Relaxed structures: CdIn2GeAs4

In CdIn2GeAs4, every As atom was replaced by P, Sb or Bi. Each began in the structure of CdIn2GeAs4, and the atoms and the lattice relaxed within its symmetry.

CdIn2GeP4 (I-42m), relaxed in PBEsol (GPAW):
{"group": "I-42m", "cell": {"a": 5.793, "c": 11.301}, "sites": [["Cd", "2a", 0, 0, 0], ["Ge", "2b", 0, 0, 0.5], ["In", "4d", 0, 0.5, 0.25], ["P", "8i", 0.2349, 0.2349, 0.6185]]}

CdIn2GeBi4 (I-42m), relaxed in PBEsol (GPAW):
{"group": "I-42m", "cell": {"a": 6.633, "c": 13.018}, "sites": [["Bi", "8i", 0.2419, 0.2419, 0.6197], ["Cd", "2a", 0, 0, 0], ["Ge", "2b", 0, 0, 0.5], ["In", "4d", 0, 0.5, 0.25]]}

CdIn2GeP4 (I-42m), held on the lattice of CdIn2GeAs4, relaxed in r2SCAN (VASP):
{"group": "I-42m", "cell": {"a": 6.05, "c": 11.758}, "sites": [["Cd", "2a", 0, 0, 0], ["Ge", "2b", 0, 0, 0.5], ["In", "4d", 0, 0.5, 0.25], ["P", "8i", 0.2307, 0.2307, 0.6189]]}

CdIn2GeP4 (I-42m), held on the lattice of CdIn2GeAs4, relaxed in PBEsol (GPAW):
{"group": "I-42m", "cell": {"a": 6.011, "c": 11.74}, "sites": [["Cd", "2a", 0, 0, 0], ["Ge", "2b", 0, 0, 0.5], ["In", "4d", 0, 0.5, 0.25], ["P", "8i", 0.2336, 0.2336, 0.6188]]}
